Relaxed structures from a DFT study of Br on Si's site in Si (Fd-3m)

They can include metastable forms and reference structures, such as a clean host or a free molecule. Learned potentials proposed many of the starting structures, and made any amorphous part.

A periodic cell (BrSi53, charge -1), relaxed in HSE06:
54
Lattice="8.1665 -8.1665 0 8.1665 0 8.1665 0 -8.1665 8.1665" pbc="T T T"
Br 8.411 -7.936 1.236
Si 4.782 -3.385 2.036
Si 7.255 -5.898 2.232
Si 2.266 -0.918 2.234
Si 6.064 -7.476 3.448
Si 3.414 -4.752 3.402
Si 8.852 -10.27 3.45
Si 7.496 -8.836 4.72
Si 10.212 -6.119 4.741
Si 4.733 -6.125 4.786
Si 2.041 -3.433 4.786
Si 7.493 -3.377 4.777
Si 4.788 -0.67 4.78
Si 6.141 -10.188 6.109
Si 11.573 -10.209 6.125
Si 8.849 -7.483 6.109
Si 6.123 -4.759 6.123
Si 8.915 -12.959 6.15
Si 3.367 -7.416 6.153
Si 7.327 -0.845 7.335
Si 7.517 -11.564 7.442
Si 4.765 -8.813 7.443
Si 10.213 -8.839 7.472
Si 1.931 -6.225 7.507
Si 7.492 -6.119 7.471
Si 12.939 -6.107 7.48
Si 4.719 -3.448 7.488
Si 10.224 -3.397 7.479
Si 11.494 -13.002 8.777
Si 6.126 -12.882 8.814
Si 14.226 -10.274 8.83
Si 3.449 -10.209 8.812
Si 8.849 -10.205 8.839
Si 6.127 -7.483 8.839
Si 11.576 -7.478 8.842
Si 8.853 -4.758 8.843
Si 10.223 -11.58 10.17
Si 7.497 -8.835 10.195
Si 12.935 -8.844 10.193
Si 4.75 -6.109 10.168
Si 10.217 -6.116 10.201
Si 7.487 -3.4 10.194
Si 11.609 -15.641 11.578
Si 8.859 -12.888 11.579
Si 14.292 -12.936 11.555
Si 6.141 -10.19 11.573
Si 11.565 -10.206 11.554
Si 8.853 -7.479 11.571
Si 12.942 -11.557 12.911
Si 10.242 -8.82 12.922
Si 7.513 -6.09 12.923
Si 14.317 -15.614 14.287
Si 11.578 -12.923 14.281
Si 8.887 -10.186 14.284

A periodic cell (BrSi53, atomic moments summing to 0.4 μB), relaxed in r2SCAN:
54
Lattice="8.1665 -8.1665 0 8.1665 0 8.1665 0 -8.1665 8.1665" pbc="T T T"
Si 4.75 -3.385 2.031
Si 2.159 -0.802 2.126
Si 7.283 -5.888 2.272
Si 8.844 -10.204 3.397
Si 6.1 -7.503 3.437
Si 3.394 -4.758 3.395
Si 2.035 -3.385 4.741
Si 4.745 -0.674 4.739
Si 7.488 -8.853 4.762
Si 4.751 -6.118 4.759
Si 10.216 -6.128 4.765
Si 7.478 -3.39 4.761
Si 8.84 -12.896 6.081
Si 6.129 -10.216 6.136
Si 11.556 -10.196 6.121
Si 3.415 -7.516 6.112
Si 8.837 -7.478 6.125
Si 6.116 -4.755 6.128
Si 2.207 -5.951 7.289
Si 7.318 -0.882 7.257
Si 7.495 -11.576 7.49
Si 4.767 -8.854 7.49
Si 10.2 -8.84 7.478
Si 7.477 -6.117 7.48
Si 12.954 -6.143 7.492
Si 4.745 -3.39 7.481
Si 10.22 -3.414 7.488
Br 8.59 -15.391 8.598
Si 3.404 -10.212 8.845
Si 6.118 -7.477 8.846
Si 8.837 -4.76 8.846
Si 6.098 -12.902 8.853
Si 11.579 -12.91 8.886
Si 8.846 -10.2 8.852
Si 14.269 -10.224 8.878
Si 11.564 -7.487 8.85
Si 10.198 -11.555 10.218
Si 7.479 -8.844 10.197
Si 12.926 -8.837 10.21
Si 4.762 -6.13 10.213
Si 10.204 -6.119 10.196
Si 7.487 -3.403 10.211
Si 11.56 -15.653 11.564
Si 8.871 -12.9 11.614
Si 14.292 -12.934 11.577
Si 6.118 -10.199 11.566
Si 11.575 -10.209 11.575
Si 8.847 -7.488 11.555
Si 12.933 -11.574 12.935
Si 10.206 -8.85 12.906
Si 7.491 -6.132 12.917
Si 14.264 -15.662 14.245
Si 11.587 -12.946 14.308
Si 8.881 -10.238 14.272
